Relaxed structures: BaSrMgMoO6

In BaSrMgMoO6, every Ba atom was replaced by Ca, Cd or Ra. Each began in the structure of BaSrMgMoO6, and the atoms and the lattice relaxed within its symmetry.

BaSrMgMoO6 (F-43m), relaxed in MS0 (VASP):
{"group": "F-43m", "cell": {"a": 8.014}, "sites": [["Ba", "4a", 0, 0, 0], ["Mg", "4c", 0.25, 0.25, 0.25], ["Mo", "4d", 0.25, 0.25, 0.75], ["O", "24g", 0.0098, 0.25, 0.75], ["Sr", "4b", 0, 0, 0.5]]}

BaSrMgMoO6 (F-43m), relaxed in r2SCAN+D3(BJ) (our DFT code):
{"group": "F-43m", "cell": {"a": 7.974}, "sites": [["Ba", "4a", 0, 0, 0], ["Mg", "4c", 0.25, 0.25, 0.25], ["Mo", "4d", 0.25, 0.25, 0.75], ["O", "24g", 0.0096, 0.25, 0.75], ["Sr", "4b", 0, 0, 0.5]]}

BaSrMgMoO6 (F-43m), relaxed in r2SCANh (VASP):
{"group": "F-43m", "cell": {"a": 7.982}, "sites": [["Ba", "4a", 0, 0, 0], ["Mg", "4c", 0.25, 0.25, 0.25], ["Mo", "4d", 0.25, 0.25, 0.75], ["O", "24g", 0.0102, 0.25, 0.75], ["Sr", "4b", 0, 0, 0.5]]}

BaSrMgMoO6 (F-43m), relaxed in LDA (SIESTA):
{"group": "F-43m", "cell": {"a": 7.911}, "sites": [["Ba", "4a", 0, 0, 0], ["Mg", "4c", 0.25, 0.25, 0.25], ["Mo", "4d", 0.25, 0.25, 0.75], ["O", "24g", 0.0085, 0.25, 0.75], ["Sr", "4b", 0, 0, 0.5]]}

CaSrMgMoO6 (F-43m), relaxed in PBEsol (our DFT code):
{"group": "F-43m", "cell": {"a": 7.814}, "sites": [["Ca", "4a", 0, 0, 0], ["Mg", "4c", 0.25, 0.25, 0.25], ["Mo", "4d", 0.25, 0.25, 0.75], ["O", "24g", 0.0068, 0.25, 0.75], ["Sr", "4b", 0, 0, 0.5]]}

CaSrMgMoO6 (F-43m), relaxed in MS0 (VASP):
{"group": "F-43m", "cell": {"a": 7.851}, "sites": [["Ca", "4a", 0, 0, 0], ["Mg", "4c", 0.25, 0.25, 0.25], ["Mo", "4d", 0.25, 0.25, 0.75], ["O", "24g", 0.007, 0.25, 0.75], ["Sr", "4b", 0, 0, 0.5]]}

CaSrMgMoO6 (F-43m), relaxed in r2SCAN+D3(BJ) (our DFT code):
{"group": "F-43m", "cell": {"a": 7.806}, "sites": [["Ca", "4a", 0, 0, 0], ["Mg", "4c", 0.25, 0.25, 0.25], ["Mo", "4d", 0.25, 0.25, 0.75], ["O", "24g", 0.0067, 0.25, 0.75], ["Sr", "4b", 0, 0, 0.5]]}

CaSrMgMoO6 (F-43m), relaxed in HSE06 (our DFT code):
{"group": "F-43m", "cell": {"a": 7.822}, "sites": [["Ca", "4a", 0, 0, 0], ["Mg", "4c", 0.25, 0.25, 0.25], ["Mo", "4d", 0.25, 0.25, 0.75], ["O", "24g", 0.0084, 0.25, 0.75], ["Sr", "4b", 0, 0, 0.5]]}

CaSrMgMoO6 (F-43m), relaxed in r2SCANh (VASP):
{"group": "F-43m", "cell": {"a": 7.817}, "sites": [["Ca", "4a", 0, 0, 0], ["Mg", "4c", 0.25, 0.25, 0.25], ["Mo", "4d", 0.25, 0.25, 0.75], ["O", "24g", 0.0072, 0.25, 0.75], ["Sr", "4b", 0, 0, 0.5]]}

CaSrMgMoO6 (F-43m), relaxed in LDA (SIESTA):
{"group": "F-43m", "cell": {"a": 7.755}, "sites": [["Ca", "4a", 0, 0, 0], ["Mg", "4c", 0.25, 0.25, 0.25], ["Mo", "4d", 0.25, 0.25, 0.75], ["O", "24g", 0.0057, 0.25, 0.75], ["Sr", "4b", 0, 0, 0.5]]}

CdSrMgMoO6 (F-43m), relaxed in r2SCAN (our DFT code):
{"group": "F-43m", "cell": {"a": 7.82}, "sites": [["Cd", "4a", 0, 0, 0], ["Mg", "4c", 0.25, 0.25, 0.25], ["Mo", "4d", 0.25, 0.25, 0.75], ["O", "24g", 0.0067, 0.25, 0.75], ["Sr", "4b", 0, 0, 0.5]]}

CdSrMgMoO6 (F-43m), relaxed in PBEsol (our DFT code):
{"group": "F-43m", "cell": {"a": 7.805}, "sites": [["Cd", "4a", 0, 0, 0], ["Mg", "4c", 0.25, 0.25, 0.25], ["Mo", "4d", 0.25, 0.25, 0.75], ["O", "24g", 0.0064, 0.25, 0.75], ["Sr", "4b", 0, 0, 0.5]]}

CdSrMgMoO6 (F-43m), relaxed in MS0 (VASP):
{"group": "F-43m", "cell": {"a": 7.843}, "sites": [["Cd", "4a", 0, 0, 0], ["Mg", "4c", 0.25, 0.25, 0.25], ["Mo", "4d", 0.25, 0.25, 0.75], ["O", "24g", 0.0066, 0.25, 0.75], ["Sr", "4b", 0, 0, 0.5]]}

CdSrMgMoO6 (F-43m), relaxed in r2SCAN+D3(BJ) (our DFT code):
{"group": "F-43m", "cell": {"a": 7.793}, "sites": [["Cd", "4a", 0, 0, 0], ["Mg", "4c", 0.25, 0.25, 0.25], ["Mo", "4d", 0.25, 0.25, 0.75], ["O", "24g", 0.0063, 0.25, 0.75], ["Sr", "4b", 0, 0, 0.5]]}

CdSrMgMoO6 (F-43m), relaxed in HSE06 (our DFT code):
{"group": "F-43m", "cell": {"a": 7.808}, "sites": [["Cd", "4a", 0, 0, 0], ["Mg", "4c", 0.25, 0.25, 0.25], ["Mo", "4d", 0.25, 0.25, 0.75], ["O", "24g", 0.0079, 0.25, 0.75], ["Sr", "4b", 0, 0, 0.5]]}

CdSrMgMoO6 (F-43m), relaxed in r2SCANh (VASP):
{"group": "F-43m", "cell": {"a": 7.802}, "sites": [["Cd", "4a", 0, 0, 0], ["Mg", "4c", 0.25, 0.25, 0.25], ["Mo", "4d", 0.25, 0.25, 0.75], ["O", "24g", 0.0068, 0.25, 0.75], ["Sr", "4b", 0, 0, 0.5]]}

RaSrMgMoO6 (F-43m), relaxed in PBEsol (our DFT code):
{"group": "F-43m", "cell": {"a": 8.033}, "sites": [["Mg", "4c", 0.25, 0.25, 0.25], ["Mo", "4d", 0.25, 0.25, 0.75], ["O", "24g", 0.0107, 0.25, 0.75], ["Ra", "4a", 0, 0, 0], ["Sr", "4b", 0, 0, 0.5]]}

RaSrMgMoO6 (F-43m), relaxed in MS0 (VASP):
{"group": "F-43m", "cell": {"a": 8.074}, "sites": [["Mg", "4c", 0.25, 0.25, 0.25], ["Mo", "4d", 0.25, 0.25, 0.75], ["O", "24g", 0.0109, 0.25, 0.75], ["Ra", "4a", 0, 0, 0], ["Sr", "4b", 0, 0, 0.5]]}

RaSrMgMoO6 (F-43m), relaxed in r2SCAN+D3(BJ) (our DFT code):
{"group": "F-43m", "cell": {"a": 8.044}, "sites": [["Mg", "4c", 0.25, 0.25, 0.25], ["Mo", "4d", 0.25, 0.25, 0.75], ["O", "24g", 0.0109, 0.25, 0.75], ["Ra", "4a", 0, 0, 0], ["Sr", "4b", 0, 0, 0.5]]}

RaSrMgMoO6 (F-43m), relaxed in HSE06 (our DFT code):
{"group": "F-43m", "cell": {"a": 8.053}, "sites": [["Mg", "4c", 0.25, 0.25, 0.25], ["Mo", "4d", 0.25, 0.25, 0.75], ["O", "24g", 0.0126, 0.25, 0.75], ["Ra", "4a", 0, 0, 0], ["Sr", "4b", 0, 0, 0.5]]}

RaSrMgMoO6 (F-43m), relaxed in r2SCANh (VASP):
{"group": "F-43m", "cell": {"a": 8.053}, "sites": [["Mg", "4c", 0.25, 0.25, 0.25], ["Mo", "4d", 0.25, 0.25, 0.75], ["O", "24g", 0.0115, 0.25, 0.75], ["Ra", "4a", 0, 0, 0], ["Sr", "4b", 0, 0, 0.5]]}

RaSrMgMoO6 (F-43m), held on the lattice of BaSrMgMoO6, relaxed in r2SCAN (our DFT code):
{"group": "F-43m", "cell": {"a": 8.002}, "sites": [["Mg", "4c", 0.25, 0.25, 0.25], ["Mo", "4d", 0.25, 0.25, 0.75], ["O", "24g", 0.0102, 0.25, 0.75], ["Ra", "4a", 0, 0, 0], ["Sr", "4b", 0, 0, 0.5]]}

RaSrMgMoO6 (F-43m), held on the lattice of BaSrMgMoO6, relaxed in PBEsol (our DFT code):
{"group": "F-43m", "cell": {"a": 7.965}, "sites": [["Mg", "4c", 0.25, 0.25, 0.25], ["Mo", "4d", 0.25, 0.25, 0.75], ["O", "24g", 0.0096, 0.25, 0.75], ["Ra", "4a", 0, 0, 0], ["Sr", "4b", 0, 0, 0.5]]}

RaSrMgMoO6 (F-43m), held on the lattice of BaSrMgMoO6, relaxed in MS0 (VASP):
{"group": "F-43m", "cell": {"a": 8.014}, "sites": [["Mg", "4c", 0.25, 0.25, 0.25], ["Mo", "4d", 0.25, 0.25, 0.75], ["O", "24g", 0.0099, 0.25, 0.75], ["Ra", "4a", 0, 0, 0], ["Sr", "4b", 0, 0, 0.5]]}

RaSrMgMoO6 (F-43m), held on the lattice of BaSrMgMoO6, relaxed in r2SCAN+D3(BJ) (our DFT code):
{"group": "F-43m", "cell": {"a": 7.974}, "sites": [["Mg", "4c", 0.25, 0.25, 0.25], ["Mo", "4d", 0.25, 0.25, 0.75], ["O", "24g", 0.0098, 0.25, 0.75], ["Ra", "4a", 0, 0, 0], ["Sr", "4b", 0, 0, 0.5]]}

RaSrMgMoO6 (F-43m), held on the lattice of BaSrMgMoO6, relaxed in HSE06 (our DFT code):
{"group": "F-43m", "cell": {"a": 7.984}, "sites": [["Mg", "4c", 0.25, 0.25, 0.25], ["Mo", "4d", 0.25, 0.25, 0.75], ["O", "24g", 0.0115, 0.25, 0.75], ["Ra", "4a", 0, 0, 0], ["Sr", "4b", 0, 0, 0.5]]}

RaSrMgMoO6 (F-43m), held on the lattice of BaSrMgMoO6, relaxed in r2SCANh (VASP):
{"group": "F-43m", "cell": {"a": 7.982}, "sites": [["Mg", "4c", 0.25, 0.25, 0.25], ["Mo", "4d", 0.25, 0.25, 0.75], ["O", "24g", 0.0103, 0.25, 0.75], ["Ra", "4a", 0, 0, 0], ["Sr", "4b", 0, 0, 0.5]]}
